Relaxed structures: HfO2

The amount of Ta in HfO2 was varied, by putting it in place of one Hf atom in cells of 24 and 12 atoms. In each cell the atoms and the lattice relaxed.

Ta substituting for Hf in HfO2 (P21/c), 12.5% Ta, spin-polarized, relaxed in PBE (GPAW):
24
Lattice="4.244 0.0208 5.2347 -5.1372 5.1743 0.0424 -5.1752 -5.2121 0.0322" pbc="T T T"
O -2.362 1.323 0.126
O -7.45 1.289 0.165
O -5.68 -0.877 0.805
O -0.482 -0.897 0.804
Hf -3.919 0.201 1.114
Hf -9.069 0.189 1.156
Hf -1.697 -2.382 1.553
Hf -1.696 2.809 1.553
O -5.126 -3.477 1.854
O -5.107 1.681 1.892
O -3.276 -1.265 2.56
O -3.28 3.91 2.557
O -2.795 -3.939 2.759
O -2.705 1.244 2.763
O -0.917 3.517 3.419
O -0.961 -1.69 3.452
Hf -4.397 -2.835 3.748
Hf -4.341 2.326 3.766
Ta -2.154 -0.248 4.197
Hf 3.004 -0.207 4.156
O -5.602 0.889 4.524
O -0.473 0.898 4.457
O -3.745 -1.326 5.177
O 1.408 -1.337 5.153

Ta substituting for Hf in HfO2 (P21/c), 25% Ta, spin-polarized, relaxed in PBE (GPAW):
12
Lattice="5.1349 0.0393 -0.0514 0.0398 5.1806 0.004 -0.9228 -0.003 5.2658" pbc="T T T"
O 2.826 1.333 0.084
O 4.662 4.353 0.725
Hf 1.236 0.224 1.072
Hf 3.457 2.838 1.51
O 0.069 1.727 1.832
O 1.874 3.935 2.524
O 2.45 1.276 2.71
O 4.195 3.539 3.398
Hf 0.802 2.337 3.717
Ta 3.011 4.974 4.151
O -0.5 0.896 4.455
O 1.431 3.869 5.132
